Relaxed structures: Ta3N5

In Ta3N5, a fraction x of the Ta atoms was replaced by V. Every composition used one cell of 16 atoms with 6 of these sites, and the atoms and the lattice relaxed.

Ta3N5 (Cmcm), relaxed in r2SCAN (VASP):
{"group": "Cmcm", "cell": {"a": 3.88, "b": 10.277, "c": 10.31}, "sites": [["N", "4c", 0, 0.2369, 0.25], ["N", "8f", 0, 0.0471, 0.6188], ["N", "8f", 0, 0.308, 0.574], ["Ta", "4c", 0, 0.1968, 0.75], ["Ta", "8f", 0, 0.1333, 0.06]]}

Ta5VN10 (Amm2), unstable to distortion according to a learned potential, relaxed in PBEsol (VASP):
{"group": "Amm2", "cell": {"a": 10.062, "b": 3.865, "c": 10.143}, "sites": [["N", "2a", 0, 0, 0.2365], ["N", "2b", 0.5, 0, 0.7529], ["N", "4c", 0.1334, 0, 0.9536], ["N", "4c", 0.1812, 0, 0.6925], ["N", "4c", 0.3327, 0, 0.3082], ["N", "4c", 0.3776, 0, 0.0502], ["Ta", "2a", 0, 0, 0.8033], ["Ta", "4c", 0.1952, 0, 0.1356], ["Ta", "4c", 0.3178, 0, 0.8655], ["V", "2b", 0.5, 0, 0.1962]]}

Ta3V3N10 (Amm2), unstable to distortion according to a learned potential, relaxed in PBEsol (VASP):
{"group": "Amm2", "cell": {"a": 9.883, "b": 3.835, "c": 9.802}, "sites": [["N", "2a", 0, 0, 0.2323], ["N", "2b", 0.5, 0, 0.7546], ["N", "4c", 0.1278, 0, 0.9616], ["N", "4c", 0.1844, 0, 0.6857], ["N", "4c", 0.3321, 0, 0.3132], ["N", "4c", 0.3707, 0, 0.0573], ["Ta", "2a", 0, 0, 0.7895], ["Ta", "4c", 0.3137, 0, 0.8634], ["V", "2b", 0.5, 0, 0.2103], ["V", "4c", 0.1967, 0, 0.1256]]}

TaV5N10 (Cm), unstable to distortion according to a learned potential, relaxed in PBEsol (VASP):
{"group": "Cm", "cell": {"a": 9.561, "b": 3.752, "c": 9.631, "beta": 91.46}, "sites": [["N", "2a", 0.0424, 0, 0.3818], ["N", "2a", 0.048, 0, 0.1331], ["N", "2a", 0.1793, 0.5, 0.5658], ["N", "2a", 0.1912, 0.5, 0.9132], ["N", "2a", 0.2438, 0, 0.739], ["N", "2a", 0.2539, 0.5, 0.2567], ["N", "2a", 0.3152, 0, 0.4313], ["N", "2a", 0.3201, 0, 0.0843], ["N", "2a", 0.4445, 0.5, 0.8849], ["N", "2a", 0.4509, 0.5, 0.6252], ["Ta", "2a", 0.1435, 0, 0.9443], ["V", "2a", 0.1203, 0, 0.5606], ["V", "2a", 0.2162, 0, 0.257], ["V", "2a", 0.2843, 0.5, 0.7332], ["V", "2a", 0.366, 0.5, 0.4341], ["V", "2a", 0.3805, 0.5, 0.0556]]}

V3N5 (Cmcm), unstable to distortion according to a learned potential, relaxed in r2SCAN (VASP):
{"group": "Cmcm", "cell": {"a": 3.685, "b": 9.516, "c": 9.572}, "sites": [["N", "4c", 0, 0.2399, 0.25], ["N", "8f", 0, 0.0478, 0.6217], ["N", "8f", 0, 0.3164, 0.5741], ["V", "4c", 0, 0.2166, 0.75], ["V", "8f", 0, 0.127, 0.0568]]}
